Relaxed structures: InGa2N3

In InGa2N3, one Ga atom in 12 (site 2 of 2) was replaced by Mg, Al or Sn. All runs used one cell of 36 atoms, in which the atoms and the lattice relaxed.

Mg substituting for Ga (site 2 of 2) in InGa2N3 (P63mc), 1 in 12, relaxed in r2SCAN (VASP):
{"group": "P31m", "cell": {"a": 5.727, "c": 16.293}, "sites": [["Ga", "1a", 0, 0, 0.163], ["Ga", "2b", "1/3", "2/3", 0.1615], ["Ga", "2b", "1/3", "2/3", 0.5043], ["Ga", "3c", 0, 0.668, 0.005], ["Ga", "3c", 0, 0.6691, 0.6617], ["In", "1a", 0, 0, 0.8321], ["In", "2b", "1/3", "2/3", 0.8348], ["In", "3c", 0, 0.6639, 0.3356], ["Mg", "1a", 0, 0, 0.5043], ["N", "1a", 0, 0, 0.2817], ["N", "1a", 0, 0, 0.6304], ["N", "1a", 0, 0, 0.9666], ["N", "2b", "1/3", "2/3", 0.2793], ["N", "2b", "1/3", "2/3", 0.6256], ["N", "2b", "1/3", "2/3", 0.9682], ["N", "3c", 0, 0.6492, 0.466], ["N", "3c", 0, 0.6641, 0.7818], ["N", "3c", 0, 0.6677, 0.1247]]}

Mg substituting for Ga (site 2 of 2) in InGa2N3 (P63mc), 1 in 12, relaxed in PBEsol (Quantum ESPRESSO):
{"group": "P31m", "cell": {"a": 5.714, "c": 16.276}, "sites": [["Ga", "1a", 0, 0, 0.1629], ["Ga", "2b", "1/3", "2/3", 0.1615], ["Ga", "2b", "1/3", "2/3", 0.5042], ["Ga", "3c", 0, 0.6678, 0.005], ["Ga", "3c", 0, 0.6689, 0.6617], ["In", "1a", 0, 0, 0.8326], ["In", "2b", "1/3", "2/3", 0.8351], ["In", "3c", 0, 0.6638, 0.3357], ["Mg", "1a", 0, 0, 0.5041], ["N", "1a", 0, 0, 0.2816], ["N", "1a", 0, 0, 0.6306], ["N", "1a", 0, 0, 0.9667], ["N", "2b", "1/3", "2/3", 0.2792], ["N", "2b", "1/3", "2/3", 0.6255], ["N", "2b", "1/3", "2/3", 0.9684], ["N", "3c", 0, 0.6483, 0.4659], ["N", "3c", 0, 0.664, 0.7817], ["N", "3c", 0, 0.6677, 0.1247]]}

Al substituting for Ga (site 2 of 2) in InGa2N3 (P63mc), 1 in 12, relaxed in r2SCAN (VASP):
{"group": "P31m", "cell": {"a": 5.711, "c": 16.226}, "sites": [["Al", "1a", 0, 0, 0.5053], ["Ga", "1a", 0, 0, 0.1624], ["Ga", "2b", "1/3", "2/3", 0.163], ["Ga", "2b", "1/3", "2/3", 0.5051], ["Ga", "3c", 0, 0.6661, 0.0052], ["Ga", "3c", 0, 0.6685, 0.6616], ["In", "1a", 0, 0, 0.8339], ["In", "2b", "1/3", "2/3", 0.8329], ["In", "3c", 0, 0.6677, 0.3345], ["N", "1a", 0, 0, 0.2808], ["N", "1a", 0, 0, 0.6218], ["N", "1a", 0, 0, 0.9679], ["N", "2b", "1/3", "2/3", 0.2819], ["N", "2b", "1/3", "2/3", 0.625], ["N", "2b", "1/3", "2/3", 0.9673], ["N", "3c", 0, 0.6662, 0.1253], ["N", "3c", 0, 0.6676, 0.7803], ["N", "3c", 0, 0.6758, 0.469]]}

Al substituting for Ga (site 2 of 2) in InGa2N3 (P63mc), 1 in 12, relaxed in PBEsol (Quantum ESPRESSO):
{"group": "P31m", "cell": {"a": 5.699, "c": 16.203}, "sites": [["Al", "1a", 0, 0, 0.5051], ["Ga", "1a", 0, 0, 0.1622], ["Ga", "2b", "1/3", "2/3", 0.1628], ["Ga", "2b", "1/3", "2/3", 0.505], ["Ga", "3c", 0, 0.6663, 0.0051], ["Ga", "3c", 0, 0.6681, 0.6616], ["In", "1a", 0, 0, 0.8341], ["In", "2b", "1/3", "2/3", 0.8334], ["In", "3c", 0, 0.6676, 0.3347], ["N", "1a", 0, 0, 0.2807], ["N", "1a", 0, 0, 0.6222], ["N", "1a", 0, 0, 0.9679], ["N", "2b", "1/3", "2/3", 0.2817], ["N", "2b", "1/3", "2/3", 0.6249], ["N", "2b", "1/3", "2/3", 0.9674], ["N", "3c", 0, 0.6663, 0.1253], ["N", "3c", 0, 0.6674, 0.7803], ["N", "3c", 0, 0.6747, 0.4689]]}

Sn substituting for Ga (site 2 of 2) in InGa2N3 (P63mc), 1 in 12, relaxed in r2SCAN (VASP):
{"group": "P31m", "cell": {"a": 5.765, "c": 16.385}, "sites": [["Ga", "1a", 0, 0, 0.1611], ["Ga", "2b", "1/3", "2/3", 0.1601], ["Ga", "2b", "1/3", "2/3", 0.5066], ["Ga", "3c", 0, 0.6615, 0.6663], ["Ga", "3c", 0, 0.6675, 0.005], ["In", "1a", 0, 0, 0.8344], ["In", "2b", "1/3", "2/3", 0.836], ["In", "3c", 0, 0.6639, 0.3296], ["N", "1a", 0, 0, 0.28], ["N", "1a", 0, 0, 0.6309], ["N", "1a", 0, 0, 0.9675], ["N", "2b", "1/3", "2/3", 0.2781], ["N", "2b", "1/3", "2/3", 0.6265], ["N", "2b", "1/3", "2/3", 0.9685], ["N", "3c", 0, 0.6478, 0.4656], ["N", "3c", 0, 0.6653, 0.7831], ["N", "3c", 0, 0.6673, 0.1242], ["Sn", "1a", 0, 0, 0.5031]]}

Sn substituting for Ga (site 2 of 2) in InGa2N3 (P63mc), 1 in 12, relaxed in PBEsol (Quantum ESPRESSO):
{"group": "P31m", "cell": {"a": 5.752, "c": 16.359}, "sites": [["Ga", "1a", 0, 0, 0.161], ["Ga", "2b", "1/3", "2/3", 0.1599], ["Ga", "2b", "1/3", "2/3", 0.5065], ["Ga", "3c", 0, 0.6614, 0.6663], ["Ga", "3c", 0, 0.6674, 0.0049], ["In", "1a", 0, 0, 0.8347], ["In", "2b", "1/3", "2/3", 0.8363], ["In", "3c", 0, 0.6638, 0.3298], ["N", "1a", 0, 0, 0.28], ["N", "1a", 0, 0, 0.6313], ["N", "1a", 0, 0, 0.9676], ["N", "2b", "1/3", "2/3", 0.2779], ["N", "2b", "1/3", "2/3", 0.6265], ["N", "2b", "1/3", "2/3", 0.9687], ["N", "3c", 0, 0.6466, 0.4653], ["N", "3c", 0, 0.6652, 0.7831], ["N", "3c", 0, 0.6674, 0.1242], ["Sn", "1a", 0, 0, 0.503]]}
